Relaxed structures: SrRu2O6

In SrRu2O6, one Ru atom in 6 was replaced by Fe, Re or Os. All runs used one cell of 27 atoms, in which the atoms and the lattice relaxed.

Fe substituting for Ru in SrRu2O6 (P-31m), 1 in 6, spin-polarized, relaxed in r2SCAN:
{"group": "R32", "cell": {"a": 8.933, "c": 15.821}, "sites": [["Fe", "3b", 0, 0, 0.5], ["O", "18f", 0.0742, 0.2071, 0.901], ["O", "18f", 0.0791, 0.1961, 0.5656], ["O", "18f", 0.0868, 0.2104, 0.2321], ["Ru", "6c", 0, 0, 0.1659], ["Ru", "9e", 0, 0.3246, 0.5], ["Sr", "9d", 0, 0.67, 0]]}

Fe substituting for Ru in SrRu2O6 (P-31m), 1 in 6, spin-polarized, relaxed in PBEsol:
{"group": "R32", "cell": {"a": 8.943, "c": 15.5}, "sites": [["Fe", "3a", 0, 0, 0], ["O", "18f", 0.0735, 0.2067, 0.4005], ["O", "18f", 0.0777, 0.196, 0.0667], ["O", "18f", 0.0852, 0.2103, 0.7321], ["Ru", "6c", 0, 0, 0.3341], ["Ru", "9d", 0, 0.3234, 0], ["Sr", "9e", 0, 0.6695, 0.5]]}

Fe substituting for Ru in SrRu2O6 (P-31m), 1 in 6, spin-polarized, relaxed in HSE06:
{"group": "R32", "cell": {"a": 8.877, "c": 15.97}, "sites": [["Fe", "3b", 0, 0, 0.5], ["O", "18f", 0.0758, 0.2076, 0.9002], ["O", "18f", 0.0791, 0.1967, 0.5647], ["O", "18f", 0.0868, 0.21, 0.2311], ["Ru", "6c", 0, 0, 0.1657], ["Ru", "9e", 0, 0.326, 0.5], ["Sr", "9d", 0, 0.6684, 0]]}

Fe substituting for Ru in SrRu2O6 (P-31m), 1 in 6, spin-polarized, relaxed in r2SCAN50:
{"group": "R32", "cell": {"a": 8.792, "c": 15.921}, "sites": [["Fe", "3a", 0, 0, 0], ["O", "18f", 0.0787, 0.2009, 0.0652], ["O", "18f", 0.0791, 0.2083, 0.3996], ["O", "18f", 0.0863, 0.2095, 0.7308], ["Ru", "6c", 0, 0, 0.3344], ["Ru", "9d", 0, 0.3287, 0], ["Sr", "9e", 0, 0.6669, 0.5]]}

Re substituting for Ru in SrRu2O6 (P-31m), 1 in 6, spin-polarized, relaxed in r2SCAN:
{"group": "R32", "cell": {"a": 9.066, "c": 15.711}, "sites": [["O", "18f", 0.0786, 0.2012, 0.0661], ["O", "18f", 0.079, 0.2067, 0.4012], ["O", "18f", 0.0833, 0.2066, 0.7329], ["Re", "3a", 0, 0, 0], ["Ru", "6c", 0, 0, 0.3329], ["Ru", "9d", 0, 0.337, 0], ["Sr", "9e", 0, 0.6692, 0.5]]}

Re substituting for Ru in SrRu2O6 (P-31m), 1 in 6, spin-polarized, relaxed in PBEsol:
{"group": "R32", "cell": {"a": 9.082, "c": 15.379}, "sites": [["O", "18f", 0.0757, 0.2059, 0.9019], ["O", "18f", 0.0773, 0.1995, 0.5676], ["O", "18f", 0.0837, 0.207, 0.2316], ["Re", "3b", 0, 0, 0.5], ["Ru", "6c", 0, 0, 0.1659], ["Ru", "9e", 0, 0.3365, 0.5], ["Sr", "9d", 0, 0.6696, 0]]}

Re substituting for Ru in SrRu2O6 (P-31m), 1 in 6, spin-polarized, relaxed in HSE06:
{"group": "R32", "cell": {"a": 9.016, "c": 15.855}, "sites": [["O", "18f", 0.078, 0.1973, 0.0656], ["O", "18f", 0.0791, 0.2063, 0.4], ["O", "18f", 0.0835, 0.2064, 0.7324], ["Re", "3a", 0, 0, 0], ["Ru", "6c", 0, 0, 0.3321], ["Ru", "9d", 0, 0.338, 0], ["Sr", "9e", 0, 0.6707, 0.5]]}

Os substituting for Ru in SrRu2O6 (P-31m), 1 in 6, spin-polarized, relaxed in r2SCAN:
{"group": "R32", "cell": {"a": 9.054, "c": 15.736}, "sites": [["O", "18f", 0.0802, 0.2063, 0.734], ["O", "18f", 0.081, 0.2068, 0.066], ["O", "18f", 0.0811, 0.2068, 0.4001], ["Os", "3a", 0, 0, 0], ["Ru", "6c", 0, 0, 0.3326], ["Ru", "9d", 0, 0.3358, 0], ["Sr", "9e", 0, 0.6673, 0.5]]}

Os substituting for Ru in SrRu2O6 (P-31m), 1 in 6, spin-polarized, relaxed in PBEsol:
{"group": "R32", "cell": {"a": 9.074, "c": 15.385}, "sites": [["O", "18f", 0.0789, 0.2061, 0.9009], ["O", "18f", 0.079, 0.2043, 0.5664], ["O", "18f", 0.08, 0.2059, 0.2335], ["Os", "3b", 0, 0, 0.5], ["Ru", "6c", 0, 0, 0.1668], ["Ru", "9e", 0, 0.3361, 0.5], ["Sr", "9d", 0, 0.6675, 0]]}

Os substituting for Ru in SrRu2O6 (P-31m), 1 in 6, spin-polarized, relaxed in HSE06:
{"group": "R32", "cell": {"a": 8.989, "c": 15.913}, "sites": [["O", "18f", 0.0801, 0.2064, 0.7331], ["O", "18f", 0.0819, 0.207, 0.3988], ["O", "18f", 0.0823, 0.2087, 0.0652], ["Os", "3a", 0, 0, 0], ["Ru", "6c", 0, 0, 0.3325], ["Ru", "9d", 0, 0.3355, 0], ["Sr", "9e", 0, 0.6673, 0.5]]}

Os substituting for Ru in SrRu2O6 (P-31m), 1 in 6, spin-polarized, relaxed in r2SCAN50:
{"group": "R32", "cell": {"a": 8.866, "c": 15.895}, "sites": [["O", "18f", 0.0806, 0.207, 0.2326], ["O", "18f", 0.0832, 0.2075, 0.8982], ["O", "18f", 0.0837, 0.2105, 0.565], ["Os", "3b", 0, 0, 0.5], ["Ru", "6c", 0, 0, 0.1674], ["Ru", "9e", 0, 0.3353, 0.5], ["Sr", "9d", 0, 0.6669, 0]]}
